Relaxed structures: Li2HN

In Li2HN, every Li atom was replaced by Cu, Ag or In. Each began in the structure of Li2HN, and the atoms and the lattice relaxed within its symmetry.

Li2HN (R3m), unstable to distortion according to a learned potential, relaxed in r2SCAN (our DFT code):
{"group": "R3m", "cell": {"a": 3.561, "c": 8.974}, "sites": [["H", "3a", 0, 0, 0.9114], ["Li", "3a", 0, 0, 0.2532], ["Li", "3a", 0, 0, 0.7173], ["N", "3a", 0, 0, 0.0251]]}

Li2HN (R3m), unstable to distortion according to a learned potential, relaxed in PBE (VASP):
{"group": "R3m", "cell": {"a": 3.59, "c": 9.048}, "sites": [["H", "3a", 0, 0, 0.912], ["Li", "3a", 0, 0, 0.2522], ["Li", "3a", 0, 0, 0.7169], ["N", "3a", 0, 0, 0.0259]]}

Li2HN (R3m), unstable to distortion according to a learned potential, relaxed in PBE+D3(BJ) (CP2K):
{"group": "R3m", "cell": {"a": 3.542, "c": 8.823}, "sites": [["H", "3a", 0, 0, 0.0907], ["Li", "3a", 0, 0, 0.2838], ["Li", "3a", 0, 0, 0.7446], ["N", "3a", 0, 0, 0.9739]]}

Cu2HN (R3m), unstable to distortion according to a learned potential, relaxed in PBE (VASP):
{"group": "R3m", "cell": {"a": 3.635, "c": 10.518}, "sites": [["Cu", "3a", 0, 0, 0.288], ["Cu", "3a", 0, 0, 0.7813], ["H", "3a", 0, 0, 0.0618], ["N", "3a", 0, 0, 0.9619]]}

Cu2HN (R3m), unstable to distortion according to a learned potential, relaxed in PBE+D3(BJ) (CP2K):
{"group": "R3m", "cell": {"a": 3.595, "c": 10.301}, "sites": [["Cu", "3a", 0, 0, 0.2867], ["Cu", "3a", 0, 0, 0.7783], ["H", "3a", 0, 0, 0.0653], ["N", "3a", 0, 0, 0.9626]]}

Ag2HN (R3m), unstable to distortion according to a learned potential, relaxed in PBE+D3(BJ) (CP2K):
{"group": "R3m", "cell": {"a": 4.065, "c": 11.024}, "sites": [["Ag", "3a", 0, 0, 0.2288], ["Ag", "3a", 0, 0, 0.7126], ["H", "3a", 0, 0, 0.9354], ["N", "3a", 0, 0, 0.0301]]}

In2HN (R3m), held on the lattice of Li2HN, relaxed in r2SCAN (our DFT code):
{"group": "R3m", "cell": {"a": 3.561, "c": 8.974}, "sites": [["H", "3a", 0, 0, 0.9089], ["In", "3a", 0, 0, 0.2461], ["In", "3a", 0, 0, 0.7207], ["N", "3a", 0, 0, 0.0313]]}

In2HN (R3m), held on the lattice of Li2HN, relaxed in PBE (VASP):
{"group": "R3m", "cell": {"a": 3.59, "c": 9.048}, "sites": [["H", "3a", 0, 0, 0.0899], ["In", "3a", 0, 0, 0.2788], ["In", "3a", 0, 0, 0.7548], ["N", "3a", 0, 0, 0.9695]]}

In2HN (R3m), held on the lattice of Li2HN, relaxed in PBE+D3(BJ) (CP2K):
{"group": "R3m", "cell": {"a": 3.542, "c": 8.823}, "sites": [["H", "3a", 0, 0, 0.0917], ["In", "3a", 0, 0, 0.2791], ["In", "3a", 0, 0, 0.7524], ["N", "3a", 0, 0, 0.9698]]}
